Relaxed structures: Ti2N

Biaxial strain was applied to Ti2N in the (001) plane. Positive strain is tensile. The atoms and the rest of the lattice relaxed, so that the only stress is the imposed one.

Ti2N (I41/amd), -2% biaxial strain in the (001) plane, relaxed in PBEsol (VASP):
{"group": "I4_1/amd", "origin": 2, "cell": {"a": 4.026, "c": 8.876}, "sites": [["N", "4a", 0, 0.25, 0.875], ["Ti", "8e", 0, 0.25, 0.1055]]}

Ti2N (I41/amd), -1% biaxial strain in the (001) plane, relaxed in PBEsol (VASP):
{"group": "I4_1/amd", "origin": 2, "cell": {"a": 4.067, "c": 8.825}, "sites": [["N", "4a", 0, 0.25, 0.875], ["Ti", "8e", 0, 0.25, 0.106]]}

Ti2N (I41/amd), +1% biaxial strain in the (001) plane, relaxed in PBEsol (VASP):
{"group": "I4_1/amd", "origin": 2, "cell": {"a": 4.149, "c": 8.724}, "sites": [["N", "4a", 0, 0.25, 0.875], ["Ti", "8e", 0, 0.25, 0.107]]}

Ti2N (I41/amd), +2% biaxial strain in the (001) plane, relaxed in PBEsol (VASP):
{"group": "I4_1/amd", "origin": 2, "cell": {"a": 4.19, "c": 8.671}, "sites": [["N", "4a", 0, 0.25, 0.875], ["Ti", "8e", 0, 0.25, 0.1076]]}

Ti2N (I41/amd), +2% biaxial strain in the (001) plane, other dimensions held, relaxed in PBEsol (VASP):
{"group": "I4_1/amd", "origin": 2, "cell": {"a": 4.19, "c": 8.774}, "sites": [["N", "4a", 0, 0.25, 0.875], ["Ti", "8e", 0, 0.25, 0.1061]]}
